Relaxed structures: VReIrPt

Biaxial strain was applied to VReIrPt in the (001) plane. Positive strain is tensile. Indices refer to the conventional cell of the ordered crystal (Pmm2). The atoms and the rest of the lattice relaxed, so that the only stress is the imposed one.

VReIrPt (Pmm2), -1.5% biaxial strain in the (001) plane, relaxed in PBE (VASP):
{"group": "Pmm2", "cell": {"a": 2.684, "b": 4.33, "c": 4.862}, "sites": [["Ir", "1c", 0.5, 0, 0.6759], ["Pt", "1d", 0.5, 0.5, 0.3277], ["Re", "1b", 0, 0.5, 0.8352], ["V", "1a", 0, 0, 0.1612]]}

VReIrPt (Pmm2), -3% biaxial strain in the (001) plane, relaxed in PBE (VASP):
{"group": "Pmm2", "cell": {"a": 2.643, "b": 4.264, "c": 4.918}, "sites": [["Ir", "1c", 0.5, 0, 0.6745], ["Pt", "1d", 0.5, 0.5, 0.3279], ["Re", "1b", 0, 0.5, 0.8375], ["V", "1a", 0, 0, 0.1601]]}

VReIrPt (Pmm2), -4.5% biaxial strain in the (001) plane, relaxed in PBE (VASP):
{"group": "Pmm2", "cell": {"a": 2.602, "b": 4.199, "c": 4.981}, "sites": [["Ir", "1c", 0.5, 0, 0.6732], ["Pt", "1d", 0.5, 0.5, 0.328], ["Re", "1b", 0, 0.5, 0.8401], ["V", "1a", 0, 0, 0.1587]]}

VReIrPt (Pmm2), -4.5% biaxial strain in the (001) plane, other dimensions held, relaxed in PBE (VASP):
{"group": "Pmm2", "cell": {"a": 2.602, "b": 4.199, "c": 4.813}, "sites": [["Ir", "1c", 0.5, 0, 0.6721], ["Pt", "1d", 0.5, 0.5, 0.3283], ["Re", "1b", 0, 0.5, 0.8381], ["V", "1a", 0, 0, 0.1615]]}
